Relaxed structures: NbPt3

In NbPt3, one Nb atom in 8 (site 2 of 2) was replaced by Ag, Cd or Bi. All runs used one cell of 32 atoms, in which the atoms and the lattice relaxed.

NbPt3 (P21/m), relaxed in GAM (VASP):
{"group": "P2_1/m", "cell": {"a": 4.937, "b": 5.609, "c": 9.398, "beta": 100.68}, "sites": [["Nb", "2e", 0.1185, 0.75, 0.3769], ["Nb", "2e", 0.2897, 0.75, 0.8732], ["Pt", "2e", 0.113, 0.25, 0.3758], ["Pt", "2e", 0.2941, 0.25, 0.8729], ["Pt", "4f", 0.2068, 0.5011, 0.1238], ["Pt", "4f", 0.38, 0.0009, 0.6255]]}

NbPt3 (P21/m), relaxed in HSE06 (our DFT code):
{"group": "P2_1/m", "cell": {"a": 4.882, "b": 5.544, "c": 9.305, "beta": 100.72}, "sites": [["Nb", "2e", 0.1196, 0.75, 0.3778], ["Nb", "2e", 0.2868, 0.75, 0.8723], ["Pt", "2e", 0.1075, 0.25, 0.3756], ["Pt", "2e", 0.2925, 0.25, 0.8713], ["Pt", "4f", 0.2084, 0.5015, 0.1225], ["Pt", "4f", 0.3807, 0.0013, 0.6257]]}

Ag substituting for Nb (site 2 of 2) in NbPt3 (P21/m), 1 in 8, relaxed in r2SCAN (our DFT code):
32
Lattice="-4.8976 5.5858 -0.0015 -4.8976 -5.5858 -0.0015 3.1724 0 9.1622" pbc="T T T"
Pt -4.082 -2.806 1.135
Nb -6.529 -1.413 1.143
Nb -1.631 -1.38 1.144
Pt -8.98 0.013 1.134
Pt -4.131 -0.016 1.18
Pt -6.535 1.396 1.172
Pt -1.62 1.396 1.216
Pt -4.131 2.809 1.18
Pt -2.49 -2.808 3.427
Pt -4.992 -1.405 3.442
Pt -0.094 -1.388 3.444
Pt -7.387 0.015 3.425
Pt -2.5 0.001 3.425
Nb -4.955 1.396 3.446
Pt -2.5 2.792 3.425
Nb -0.051 1.396 3.459
Pt -4.122 -2.768 5.696
Nb -6.573 -1.409 5.716
Nb -1.675 -1.384 5.718
Pt -4.123 0.002 5.715
Pt 0.776 -0.024 5.698
Pt -6.548 1.396 5.719
Pt -1.652 1.396 5.661
Pt -4.123 2.791 5.715
Pt -2.497 -2.77 8.021
Pt -0.069 -1.45 7.988
Pt -4.967 -1.343 7.986
Pt -2.553 -0.014 8.037
Pt 2.401 -0.023 8.022
Nb -4.992 1.396 7.988
Ag -0.082 1.396 8.036
Pt -2.553 2.807 8.037

Ag substituting for Nb (site 2 of 2) in NbPt3 (P21/m), 1 in 8, relaxed in PBEsol (our DFT code):
32
Lattice="-4.8692 5.5539 -0.0014 -4.8692 -5.5539 -0.0014 3.1539 0 9.1055" pbc="T T T"
Pt -4.062 -2.789 1.129
Nb -6.494 -1.404 1.136
Nb -1.624 -1.373 1.138
Pt -8.931 0.012 1.127
Pt -4.105 -0.015 1.169
Pt -6.497 1.388 1.165
Pt -1.613 1.388 1.204
Pt -4.105 2.792 1.169
Pt -2.477 -2.791 3.405
Pt -4.955 -1.394 3.421
Pt -0.085 -1.383 3.422
Pt -7.346 0.014 3.404
Pt -2.484 0.002 3.405
Nb -4.926 1.388 3.424
Nb -0.052 1.388 3.437
Pt -2.484 2.775 3.405
Pt -1.645 1.388 5.633
Pt -4.098 -2.755 5.664
Nb -6.533 -1.399 5.682
Nb -1.664 -1.378 5.683
Pt -4.099 0.001 5.682
Pt 0.771 -0.022 5.666
Pt -6.514 1.388 5.68
Pt -4.099 2.776 5.682
Pt -0.071 -1.439 7.94
Pt -4.94 -1.338 7.939
Nb -4.963 1.388 7.941
Pt -2.485 -2.756 7.969
Pt -2.537 -0.013 7.985
Pt 2.384 -0.021 7.97
Ag -0.081 1.388 7.987
Pt -2.537 2.79 7.985

Ag substituting for Nb (site 2 of 2) in NbPt3 (P21/m), 1 in 8, relaxed in GAM (VASP):
32
Lattice="-4.936 5.6344 -0.0074 -4.936 -5.6344 -0.0074 3.2084 0 9.2371" pbc="T T T"
Pt -4.119 -2.829 1.147
Nb -6.583 -1.418 1.147
Pt -9.056 0.012 1.14
Nb -1.647 -1.399 1.154
Pt -4.155 -0.014 1.182
Pt -6.592 1.409 1.165
Pt -1.636 1.409 1.215
Pt -4.155 2.831 1.182
Pt -7.44 0.011 3.444
Pt -2.504 -2.829 3.452
Pt -5.012 -1.414 3.46
Pt -0.076 -1.403 3.468
Pt -2.514 0.001 3.458
Nb -4.994 1.409 3.463
Nb -0.057 1.409 3.481
Pt -2.514 2.816 3.458
Pt -4.151 -2.796 5.733
Pt 0.785 -0.021 5.74
Pt -1.676 1.409 5.717
Nb -6.614 -1.411 5.751
Nb -1.677 -1.406 5.758
Pt -4.157 0.001 5.754
Pt -6.601 1.409 5.75
Pt -4.157 2.816 5.754
Pt -2.503 -2.797 8.074
Pt -0.059 -1.455 8.059
Pt -4.995 -1.362 8.051
Pt -2.56 -0.014 8.086
Pt 2.433 -0.02 8.082
Nb -5.014 1.409 8.053
Ag -0.066 1.409 8.091
Pt -2.56 2.831 8.086

Ag substituting for Nb (site 2 of 2) in NbPt3 (P21/m), 1 in 8, relaxed in HSE06 (our DFT code):
32
Lattice="-4.882 5.5654 -0.0007 -4.882 -5.5654 -0.0007 3.1609 0 9.1268" pbc="T T T"
Pt -4.068 -2.797 1.132
Nb -6.506 -1.409 1.136
Nb -1.624 -1.373 1.137
Pt -8.95 0.014 1.131
Pt -4.12 -0.018 1.18
Pt -6.512 1.391 1.175
Pt -1.611 1.391 1.221
Pt -4.12 2.801 1.18
Pt -2.481 -2.799 3.416
Pt -4.98 -1.4 3.431
Pt -0.098 -1.382 3.432
Pt -7.363 0.016 3.415
Pt -2.493 0.001 3.415
Nb -4.94 1.391 3.43
Nb -0.051 1.391 3.447
Pt -2.493 2.782 3.415
Pt -1.646 1.391 5.633
Pt -4.111 -2.758 5.67
Nb -6.554 -1.403 5.698
Nb -1.672 -1.379 5.699
Pt -4.112 0.002 5.69
Pt 0.771 -0.025 5.671
Pt -6.525 1.391 5.695
Pt -4.112 2.781 5.69
Pt -2.488 -2.757 7.989
Pt -0.072 -1.45 7.954
Pt -4.954 -1.333 7.953
Pt -2.549 -0.016 8.009
Pt 2.394 -0.025 7.99
Nb -4.978 1.391 7.957
Ag -0.083 1.391 8.006
Pt -2.549 2.799 8.009

Cd substituting for Nb (site 2 of 2) in NbPt3 (P21/m), 1 in 8, relaxed in r2SCAN (our DFT code):
32
Lattice="-4.9079 5.5878 0.0016 -4.9079 -5.5878 0.0016 3.1733 0 9.1645" pbc="T T T"
Pt -4.09 -2.807 1.138
Nb -6.539 -1.413 1.148
Nb -1.632 -1.38 1.147
Pt -8.998 0.013 1.139
Pt -4.139 -0.02 1.187
Pt -6.547 1.397 1.18
Pt -1.625 1.397 1.221
Pt -4.139 2.814 1.187
Pt -2.498 -2.809 3.427
Pt -7.406 0.015 3.429
Pt -2.51 0.002 3.428
Pt -2.51 2.792 3.428
Pt -5.011 -1.404 3.452
Pt -0.103 -1.39 3.451
Nb -4.964 1.397 3.452
Nb -0.05 1.397 3.46
Pt -4.128 -2.766 5.695
Nb -6.591 -1.41 5.725
Nb -1.683 -1.384 5.723
Pt -4.135 -0.001 5.722
Pt 0.78 -0.028 5.693
Pt -6.562 1.397 5.724
Pt -1.667 1.397 5.658
Pt -4.135 2.795 5.722
Pt -2.499 -2.767 8.027
Pt -0.078 -1.445 7.989
Pt -4.986 -1.349 7.99
Pt -2.574 -0.017 8.046
Pt 2.409 -0.027 8.025
Nb -5.008 1.397 7.998
Cd -0.085 1.397 8.024
Pt -2.574 2.811 8.046

Cd substituting for Nb (site 2 of 2) in NbPt3 (P21/m), 1 in 8, relaxed in PBEsol (our DFT code):
32
Lattice="-4.8808 5.556 0.0022 -4.8808 -5.556 0.0022 3.1546 0 9.1075" pbc="T T T"
Pt -4.071 -2.79 1.133
Nb -6.507 -1.405 1.142
Nb -1.626 -1.373 1.14
Pt -8.952 0.012 1.135
Pt -4.116 -0.02 1.179
Pt -6.512 1.389 1.172
Pt -1.618 1.389 1.21
Pt -4.116 2.798 1.179
Pt -2.486 -2.792 3.406
Pt -4.976 -1.394 3.432
Pt -0.095 -1.384 3.429
Pt -7.367 0.014 3.408
Pt -2.496 0.003 3.408
Nb -4.938 1.389 3.431
Nb -0.052 1.389 3.438
Pt -2.496 2.775 3.408
Pt -1.663 1.389 5.63
Pt -4.105 -2.752 5.662
Nb -6.553 -1.401 5.69
Nb -1.672 -1.377 5.688
Pt -4.113 -0.001 5.689
Pt 0.776 -0.026 5.659
Pt -6.531 1.389 5.686
Pt -4.113 2.779 5.689
Pt -0.079 -1.436 7.941
Pt -4.96 -1.342 7.943
Pt -2.486 -2.753 7.975
Pt -2.56 -0.017 7.994
Pt 2.395 -0.025 7.973
Nb -4.981 1.389 7.951
Cd -0.085 1.389 7.976
Pt -2.56 2.795 7.994

Cd substituting for Nb (site 2 of 2) in NbPt3 (P21/m), 1 in 8, relaxed in GAM (VASP):
32
Lattice="-4.9457 5.6364 -0.0039 -4.9457 -5.6364 -0.0039 3.2081 0 9.2412" pbc="T T T"
Pt -9.073 0.012 1.147
Pt -4.128 -2.83 1.151
Nb -6.595 -1.419 1.152
Nb -1.649 -1.399 1.156
Pt -4.164 -0.018 1.191
Pt -6.605 1.409 1.173
Pt -1.64 1.409 1.221
Pt -4.164 2.836 1.191
Pt -2.511 -2.829 3.454
Pt -5.028 -1.415 3.469
Pt -0.083 -1.403 3.473
Pt -7.457 0.011 3.45
Pt -2.523 0.001 3.462
Nb -5.005 1.409 3.471
Nb -0.056 1.409 3.483
Pt -2.523 2.817 3.462
Pt -4.156 -2.793 5.734
Pt 0.789 -0.025 5.738
Pt -1.689 1.409 5.717
Nb -6.629 -1.414 5.76
Nb -1.683 -1.405 5.764
Pt -4.168 -0.001 5.762
Pt -6.615 1.409 5.758
Pt -4.168 2.819 5.762
Pt -2.506 -2.795 8.083
Pt -0.067 -1.455 8.062
Pt -5.012 -1.363 8.059
Pt -2.579 -0.018 8.096
Pt 2.44 -0.023 8.087
Nb -5.03 1.409 8.064
Cd -0.071 1.409 8.087
Pt -2.579 2.836 8.096

Cd substituting for Nb (site 2 of 2) in NbPt3 (P21/m), 1 in 8, relaxed in HSE06 (our DFT code):
32
Lattice="-4.8927 5.5673 0.0029 -4.8927 -5.5673 0.0029 3.1611 0 9.1279" pbc="T T T"
Pt -4.076 -2.798 1.135
Nb -6.516 -1.409 1.143
Nb -1.624 -1.375 1.14
Pt -8.969 0.014 1.137
Pt -4.128 -0.021 1.186
Pt -6.526 1.392 1.185
Pt -1.616 1.392 1.227
Pt -4.128 2.805 1.186
Pt -2.49 -2.799 3.417
Pt -5 -1.4 3.44
Pt -0.107 -1.384 3.437
Pt -7.383 0.016 3.42
Pt -2.503 0.002 3.417
Nb -4.948 1.392 3.437
Nb -0.047 1.392 3.447
Pt -2.503 2.782 3.417
Pt -1.659 1.392 5.63
Pt -4.118 -2.756 5.669
Nb -6.574 -1.405 5.707
Nb -1.681 -1.378 5.704
Pt -4.125 -0.001 5.698
Pt 0.775 -0.028 5.666
Pt -6.539 1.392 5.7
Pt -4.125 2.785 5.698
Pt -2.493 -2.755 7.996
Pt -0.083 -1.444 7.953
Pt -4.975 -1.34 7.955
Pt -2.572 -0.019 8.018
Pt 2.4 -0.029 7.993
Nb -4.996 1.392 7.966
Cd -0.088 1.392 7.994
Pt -2.572 2.803 8.018

Bi substituting for Nb (site 2 of 2) in NbPt3 (P21/m), 1 in 8, relaxed in r2SCAN (our DFT code):
32
Lattice="-4.9323 5.5969 0.0065 -4.9323 -5.5969 0.0065 3.18 0 9.2111" pbc="T T T"
Pt -4.105 -2.812 1.153
Nb -6.569 -1.407 1.18
Nb -1.637 -1.392 1.174
Pt -9.037 0.014 1.159
Pt -4.174 -0.027 1.228
Pt -6.582 1.399 1.191
Pt -4.174 2.826 1.228
Pt -1.617 1.399 1.267
Pt -2.513 -2.814 3.439
Pt -7.445 0.016 3.445
Pt -5.064 -1.411 3.476
Pt -0.132 -1.387 3.47
Pt -2.533 0 3.454
Nb -5.002 1.399 3.488
Nb -0.049 1.399 3.459
Pt -2.533 2.799 3.454
Pt -4.125 -2.766 5.704
Nb -6.624 -1.407 5.746
Nb -1.692 -1.391 5.739
Pt -4.162 0 5.748
Pt 0.808 -0.033 5.697
Pt -1.678 1.399 5.66
Pt -4.162 2.798 5.748
Pt -6.591 1.399 5.767
Pt -0.083 -1.472 8.028
Pt -5.016 -1.326 8.034
Nb -5.042 1.399 8.045
Bi -0.108 1.399 8.047
Pt -2.495 -2.765 8.077
Pt -2.626 -0.026 8.104
Pt 2.437 -0.033 8.07
Pt -2.626 2.825 8.104

Bi substituting for Nb (site 2 of 2) in NbPt3 (P21/m), 1 in 8, relaxed in PBEsol (our DFT code):
32
Lattice="-4.9051 5.5673 0.0071 -4.9051 -5.5673 0.0071 3.1613 0 9.1516" pbc="T T T"
Pt -4.085 -2.797 1.148
Nb -6.539 -1.403 1.169
Nb -1.634 -1.381 1.162
Pt -8.991 0.013 1.155
Pt -4.152 -0.028 1.222
Pt -6.546 1.392 1.182
Pt -4.152 2.812 1.222
Pt -1.61 1.392 1.256
Pt -2.5 -2.799 3.417
Pt -0.122 -1.381 3.448
Pt -7.405 0.015 3.424
Pt -2.519 0 3.432
Nb -0.051 1.392 3.44
Pt -2.519 2.784 3.432
Pt -5.027 -1.402 3.455
Nb -4.975 1.392 3.464
Pt -1.68 1.392 5.629
Pt -4.104 -2.75 5.669
Nb -6.586 -1.402 5.713
Nb -1.681 -1.381 5.706
Pt -4.142 0 5.713
Pt 0.801 -0.033 5.662
Pt -6.563 1.392 5.728
Pt -4.142 2.783 5.713
Pt -2.48 -2.75 8.021
Pt -0.082 -1.463 7.978
Pt -4.987 -1.32 7.985
Pt -2.609 -0.025 8.047
Pt 2.426 -0.033 8.014
Nb -5.012 1.392 7.997
Bi -0.102 1.392 8.003
Pt -2.609 2.809 8.047

Bi substituting for Nb (site 2 of 2) in NbPt3 (P21/m), 1 in 8, relaxed in GAM (VASP):
32
Lattice="-4.9703 5.6415 0.0035 -4.9703 -5.6415 0.0035 3.2102 0 9.2747" pbc="T T T"
Pt -4.146 -2.833 1.166
Nb -6.629 -1.414 1.181
Nb -1.659 -1.407 1.177
Pt -9.117 0.013 1.169
Pt -4.199 -0.025 1.222
Pt -6.643 1.41 1.185
Pt -4.199 2.845 1.222
Pt -1.641 1.41 1.254
Pt -2.532 -2.833 3.466
Pt -5.077 -1.42 3.491
Pt -0.107 -1.401 3.488
Pt -7.503 0.012 3.469
Pt -2.549 -0.001 3.482
Nb -5.045 1.41 3.502
Nb -0.064 1.41 3.483
Pt -2.549 2.822 3.482
Pt -4.162 -2.792 5.746
Pt 0.808 -0.029 5.743
Pt -1.707 1.41 5.723
Nb -6.663 -1.414 5.782
Nb -1.693 -1.407 5.779
Pt -4.198 0 5.786
Pt -6.65 1.41 5.796
Pt -4.198 2.821 5.786
Pt -2.509 -2.792 8.123
Pt -0.073 -1.473 8.097
Pt -5.044 -1.347 8.1
Pt -2.625 -0.022 8.137
Pt 2.461 -0.029 8.12
Nb -5.066 1.41 8.105
Bi -0.086 1.41 8.109
Pt -2.625 2.843 8.137

Bi substituting for Nb (site 2 of 2) in NbPt3 (P21/m), 1 in 8, relaxed in HSE06 (our DFT code):
32
Lattice="-4.916 5.5719 0.0094 -4.916 -5.5719 0.0094 3.164 0 9.1663" pbc="T T T"
Pt -4.094 -2.799 1.151
Nb -6.542 -1.395 1.184
Nb -1.626 -1.391 1.175
Pt -9.01 0.013 1.161
Pt -4.155 -0.025 1.215
Pt -6.564 1.393 1.196
Pt -4.155 2.811 1.215
Pt -1.619 1.393 1.259
Pt -2.509 -2.802 3.427
Pt -7.425 0.016 3.437
Pt -2.525 0.003 3.444
Nb -0.057 1.393 3.438
Pt -2.525 2.783 3.444
Pt -5.056 -1.403 3.463
Pt -0.14 -1.383 3.453
Nb -4.989 1.393 3.474
Pt -1.666 1.393 5.643
Pt -4.115 -2.757 5.681
Nb -6.603 -1.397 5.722
Nb -1.687 -1.389 5.713
Pt -4.15 -0.003 5.721
Pt 0.801 -0.029 5.672
Pt -6.562 1.393 5.742
Pt -4.15 2.789 5.721
Pt -2.498 -2.754 8.042
Pt -0.091 -1.461 7.987
Pt -5.007 -1.325 7.997
Pt 2.418 -0.032 8.032
Nb -5.034 1.393 8.009
Bi -0.109 1.393 8.008
Pt -2.623 -0.024 8.068
Pt -2.623 2.81 8.068
